Relaxed structures: Hf2Zr2Se7Te

A uniaxial stress strained Hf2Zr2Se7Te along [001]. Positive strain is tensile. Indices refer to the conventional cell of the ordered crystal (Cm). The atoms and the rest of the lattice relaxed, so that the only stress is the imposed one.

Hf2Zr2Se7Te (Cm), relaxed in rVV10:
{"group": "Cm", "cell": {"a": 26.07, "b": 3.825, "c": 6.637, "beta": 104.72}, "sites": [["Hf", "2a", 0.0024, 0.5, 0.5025], ["Hf", "2a", 0.2463, 0, 0.2514], ["Se", "2a", 0.0646, 0.5, 0.2326], ["Se", "2a", 0.0648, 0, 0.7303], ["Se", "2a", 0.1829, 0, 0.5143], ["Se", "2a", 0.1846, 0.5, 0.0193], ["Se", "2a", 0.3094, 0.5, 0.4739], ["Se", "2a", 0.4385, 0, 0.7681], ["Se", "2a", 0.4394, 0.5, 0.2764], ["Te", "2a", 0.3207, 0, 0.9888], ["Zr", "2a", 0.0014, 0, 0.0011], ["Zr", "2a", 0.2448, 0.5, 0.7414]]}

Hf2Zr2Se7Te (Cm), -1% uniaxial strain along [001], relaxed in r2SCAN+D3(BJ):
{"group": "Cm", "cell": {"a": 26.036, "b": 3.799, "c": 6.505, "beta": 104.24}, "sites": [["Hf", "2a", 0.0023, 0.5, 0.5023], ["Hf", "2a", 0.2463, 0, 0.2418], ["Se", "2a", 0.0636, 0.5, 0.8953], ["Se", "2a", 0.0637, 0, 0.3987], ["Se", "2a", 0.1841, 0, 0.8526], ["Se", "2a", 0.1855, 0.5, 0.3503], ["Se", "2a", 0.3081, 0.5, 0.1439], ["Se", "2a", 0.4397, 0, 0.1104], ["Se", "2a", 0.4405, 0.5, 0.6036], ["Te", "2a", 0.3196, 0, 0.6506], ["Zr", "2a", 0.0015, 0, 0.0018], ["Zr", "2a", 0.2451, 0.5, 0.7486]]}

Hf2Zr2Se7Te (Cm), -1% uniaxial strain along [001], relaxed in rVV10:
{"group": "Cm", "cell": {"a": 26.087, "b": 3.833, "c": 6.57, "beta": 104.4}, "sites": [["Hf", "2a", 0.0024, 0.5, 0.5023], ["Hf", "2a", 0.2463, 0, 0.2415], ["Se", "2a", 0.0648, 0.5, 0.8969], ["Se", "2a", 0.065, 0, 0.3994], ["Se", "2a", 0.1829, 0, 0.8512], ["Se", "2a", 0.1843, 0.5, 0.3497], ["Se", "2a", 0.3095, 0.5, 0.1453], ["Se", "2a", 0.4384, 0, 0.1088], ["Se", "2a", 0.4393, 0.5, 0.6023], ["Te", "2a", 0.3208, 0, 0.6525], ["Zr", "2a", 0.0014, 0, 0.0017], ["Zr", "2a", 0.2449, 0.5, 0.7485]]}

Hf2Zr2Se7Te (Cm), +1% uniaxial strain along [001], relaxed in r2SCAN+D3(BJ):
{"group": "Cm", "cell": {"a": 25.995, "b": 3.784, "c": 6.637, "beta": 104.62}, "sites": [["Hf", "2a", 0.2537, 0.5, 0.7483], ["Hf", "2a", 0.4977, 0, 0.4979], ["Se", "2a", 0.0592, 0, 0.7225], ["Se", "2a", 0.0599, 0.5, 0.2309], ["Se", "2a", 0.1921, 0, 0.5275], ["Se", "2a", 0.314, 0, 0.9787], ["Se", "2a", 0.3157, 0.5, 0.4848], ["Se", "2a", 0.4366, 0.5, 0.2719], ["Se", "2a", 0.4368, 0, 0.7683], ["Te", "2a", 0.1808, 0.5, 0.0122], ["Zr", "2a", 0.2551, 0, 0.2581], ["Zr", "2a", 0.4984, 0.5, 0.999]]}

Hf2Zr2Se7Te (Cm), +1% uniaxial strain along [001], relaxed in rVV10:
{"group": "Cm", "cell": {"a": 26.011, "b": 3.818, "c": 6.703, "beta": 104.73}, "sites": [["Hf", "2a", 0.0023, 0.5, 0.5023], ["Hf", "2a", 0.2464, 0, 0.2519], ["Se", "2a", 0.0645, 0.5, 0.2326], ["Se", "2a", 0.0647, 0, 0.7301], ["Se", "2a", 0.183, 0, 0.514], ["Se", "2a", 0.1848, 0.5, 0.0195], ["Se", "2a", 0.3093, 0.5, 0.4742], ["Se", "2a", 0.4387, 0, 0.768], ["Se", "2a", 0.4395, 0.5, 0.2762], ["Te", "2a", 0.3206, 0, 0.9887], ["Zr", "2a", 0.0015, 0, 0.001], ["Zr", "2a", 0.2447, 0.5, 0.7415]]}

Hf2Zr2Se7Te (Cm), +2% uniaxial strain along [001], relaxed in r2SCAN+D3(BJ):
{"group": "Cm", "cell": {"a": 25.946, "b": 3.777, "c": 6.702, "beta": 104.64}, "sites": [["Hf", "2a", 0.0022, 0.5, 0.5021], ["Hf", "2a", 0.2464, 0, 0.252], ["Se", "2a", 0.0631, 0.5, 0.2318], ["Se", "2a", 0.0632, 0, 0.728], ["Se", "2a", 0.1844, 0, 0.5149], ["Se", "2a", 0.1862, 0.5, 0.0214], ["Se", "2a", 0.3078, 0.5, 0.4727], ["Se", "2a", 0.4402, 0, 0.7691], ["Se", "2a", 0.4409, 0.5, 0.2774], ["Te", "2a", 0.3191, 0, 0.9877], ["Zr", "2a", 0.0016, 0, 0.0009], ["Zr", "2a", 0.2449, 0.5, 0.7419]]}

Hf2Zr2Se7Te (Cm), +2% uniaxial strain along [001], relaxed in rVV10:
{"group": "Cm", "cell": {"a": 25.955, "b": 3.811, "c": 6.769, "beta": 104.75}, "sites": [["Hf", "2a", 0.0022, 0.5, 0.5023], ["Hf", "2a", 0.2465, 0, 0.2522], ["Se", "2a", 0.0643, 0.5, 0.2327], ["Se", "2a", 0.0645, 0, 0.73], ["Se", "2a", 0.1831, 0, 0.5136], ["Se", "2a", 0.185, 0.5, 0.0196], ["Se", "2a", 0.3093, 0.5, 0.4745], ["Se", "2a", 0.4388, 0, 0.768], ["Se", "2a", 0.4396, 0.5, 0.2762], ["Te", "2a", 0.3204, 0, 0.9885], ["Zr", "2a", 0.0015, 0, 0.0009], ["Zr", "2a", 0.2447, 0.5, 0.7414]]}

Hf2Zr2Se7Te (Cm), +2% uniaxial strain along [001], other dimensions held, relaxed in r2SCAN+D3(BJ):
{"group": "Cm", "cell": {"a": 26.075, "b": 3.791, "c": 6.702, "beta": 104.89}, "sites": [["Hf", "2a", 0.0022, 0.5, 0.5022], ["Hf", "2a", 0.2464, 0, 0.252], ["Se", "2a", 0.0627, 0.5, 0.2326], ["Se", "2a", 0.0629, 0, 0.7289], ["Se", "2a", 0.1848, 0, 0.514], ["Se", "2a", 0.1866, 0.5, 0.0205], ["Se", "2a", 0.3075, 0.5, 0.4731], ["Se", "2a", 0.4405, 0, 0.7687], ["Se", "2a", 0.4413, 0.5, 0.2769], ["Te", "2a", 0.3188, 0, 0.9882], ["Zr", "2a", 0.0016, 0, 0.001], ["Zr", "2a", 0.2449, 0.5, 0.7419]]}

Hf2Zr2Se7Te (Cm), +2% uniaxial strain along [001], other dimensions held, relaxed in rVV10:
{"group": "Cm", "cell": {"a": 26.103, "b": 3.825, "c": 6.769, "beta": 105.0}, "sites": [["Hf", "2a", 0.2535, 0.5, 0.7481], ["Hf", "2a", 0.4978, 0, 0.4974], ["Se", "2a", 0.06, 0, 0.7243], ["Se", "2a", 0.0609, 0.5, 0.2323], ["Se", "2a", 0.1911, 0, 0.5253], ["Se", "2a", 0.3146, 0, 0.9813], ["Se", "2a", 0.3165, 0.5, 0.4873], ["Se", "2a", 0.4358, 0.5, 0.2691], ["Se", "2a", 0.436, 0, 0.7664], ["Te", "2a", 0.1799, 0.5, 0.011], ["Zr", "2a", 0.2553, 0, 0.2589], ["Zr", "2a", 0.4985, 0.5, 0.9988]]}
